Relaxed structures: Ni9AlSn2

The Al and Sn atoms of Ni9AlSn2 were arranged in different patterns on the sites that they share. All patterns used one cell of 24 atoms with 6 of these sites, and the atoms and the lattice relaxed.

Ni9AlSn2 (I4/mmm), I4/mmm order with 67% unlike pairs, spin-polarized, relaxed in PBEsol (VASP):
{"group": "I4/mmm", "cell": {"a": 5.139, "c": 21.721}, "sites": [["Al", "4e", 0, 0, 0.1687], ["Ni", "4c", 0, 0.5, 0], ["Ni", "8f", 0.25, 0.25, 0.25], ["Ni", "8g", 0, 0.5, 0.1679], ["Ni", "16m", 0.2449, 0.2449, 0.086], ["Sn", "2a", 0, 0, 0], ["Sn", "2b", 0, 0, 0.5], ["Sn", "4e", 0, 0, 0.3326]]}

Ni9AlSn2 (I4/mmm), I4/mmm order with 56% unlike pairs, spin-polarized, relaxed in r2SCAN (VASP):
{"group": "I4/mmm", "cell": {"a": 5.158, "c": 21.758}, "sites": [["Al", "4e", 0, 0, 0.4175], ["Ni", "4d", 0, 0.5, 0.25], ["Ni", "8g", 0, 0.5, 0.0821], ["Ni", "8h", 0.2392, 0.2392, 0.5], ["Ni", "16m", 0.244, 0.244, 0.3363], ["Sn", "4e", 0, 0, 0.0813], ["Sn", "4e", 0, 0, 0.2482]]}

Ni9AlSn2 (I4/mmm), I4/mmm order with 56% unlike pairs, spin-polarized, relaxed in PBEsol (VASP):
{"group": "I4/mmm", "cell": {"a": 5.141, "c": 21.682}, "sites": [["Al", "4e", 0, 0, 0.4176], ["Ni", "4d", 0, 0.5, 0.25], ["Ni", "8g", 0, 0.5, 0.0823], ["Ni", "8h", 0.24, 0.24, 0.5], ["Ni", "16m", 0.2445, 0.2445, 0.336], ["Sn", "4e", 0, 0, 0.0813], ["Sn", "4e", 0, 0, 0.2484]]}
